Crystal record: Bi4I3Br (Cm)

The starting structure is that of BiI (C2/m), with 1/4 of the I replaced by Br in one ordered arrangement.

Method
The geometry is from PBE+D3(BJ) (VASP, 450 eV cutoff) under symmetry constraints. Single-point runs followed with the hybrid HSE06@PBE (GPAW), r2SCAN (VASP) and LDA (GPAW).

Computing times, on virtual CPUs of a shared server
Method | k-points | One run
PBE+D3(BJ) (VASP) | 6×6×3 | not given
LDA (GPAW) | 6×6×3 | 5 min on 2 CPUs
r2SCAN (VASP) | 6×6×3 | not given
HSE06@PBE (GPAW) | 3×3×2 | 2.7 min on 4 CPUs
One run is the wall time to compute the 8-atom cell from scratch, at fixed geometry with those k-points, plus any analysis of its bands, orbitals and charges, which differs between methods.

The HSE06@PBE k-mesh misses a band edge, which was reached by a step of 0.46 eV along the PBE+D3(BJ) bands. Spin-orbit coupling is left out of the properties listed below, though the crystal holds Bi and I. The formation energy's elemental references include the Br2 molecule and the I2 molecule.

Structure
The crystal is monoclinic, Cm (No. 8), with a = 14.453 Å, b = 4.350 Å, c = 10.304 Å, β = 110.2°. Its sites are Br 2a (0.8615, 0, 0.3765); I 2a (0.5507, 0, 0.2327), 2a (0.4538, 0, 0.7707), 2a (0.1262, 0, 0.6136); Bi 2a (0.8278, 0, 0.0158), 2a (0.2144, 0, 0.2994), 2a (0.7903, 0, 0.7037), 2a (0.1754, 0, 0.9876).

Properties
Property | Method and value
Band gap (eV) | PBE+D3(BJ) gives 0.63, HSE06@PBE gives 1.06, r2SCAN gives 0.89, LDA gives 0.54
Formation energy (eV/atom) | PBE+D3(BJ) gives −0.528
Volume per atom (Å³) | PBE+D3(BJ) gives 38.01
Harmonic-mean electron mass (m_e) | PBE+D3(BJ) gives 0.174, LDA gives 0.157
Harmonic-mean hole mass (m_e) | PBE+D3(BJ) gives 0.57, LDA gives 0.61

In PBE+D3(BJ) the gap is indirect; the valence edge is mainly Bi p; the conduction edge is mainly Bi p.